Relaxed structures: Ag2ZnSnS4

In Ag2ZnSnS4, every Ag atom was replaced by Li or Cu. Each began in the structure of Ag2ZnSnS4, and the atoms and the lattice relaxed within its symmetry.

Ag2ZnSnS4 (I-42m), relaxed in vdW-DF-C09 (SIESTA):
{"group": "I-42m", "cell": {"a": 5.49, "c": 12.112}, "sites": [["Ag", "4d", 0, 0.5, 0.25], ["S", "8i", 0.242, 0.242, 0.882], ["Sn", "2b", 0, 0, 0.5], ["Zn", "2a", 0, 0, 0]]}

Li2ZnSnS4 (I-42m), relaxed in PBEsol (VASP):
{"group": "I-42m", "cell": {"a": 5.388, "c": 11.439}, "sites": [["Li", "4d", 0, 0.5, 0.25], ["S", "8i", 0.2438, 0.2438, 0.8762], ["Sn", "2b", 0, 0, 0.5], ["Zn", "2a", 0, 0, 0]]}

Li2ZnSnS4 (I-42m), relaxed in LDA (GPAW):
{"group": "I-42m", "cell": {"a": 5.329, "c": 11.286}, "sites": [["Li", "4d", 0, 0.5, 0.25], ["S", "8i", 0.2425, 0.2425, 0.8758], ["Sn", "2b", 0, 0, 0.5], ["Zn", "2a", 0, 0, 0]]}

Li2ZnSnS4 (I-42m), relaxed in vdW-DF-C09 (SIESTA):
{"group": "I-42m", "cell": {"a": 5.435, "c": 11.437}, "sites": [["Li", "4d", 0, 0.5, 0.25], ["S", "8i", 0.2433, 0.2433, 0.8739], ["Sn", "2b", 0, 0, 0.5], ["Zn", "2a", 0, 0, 0]]}
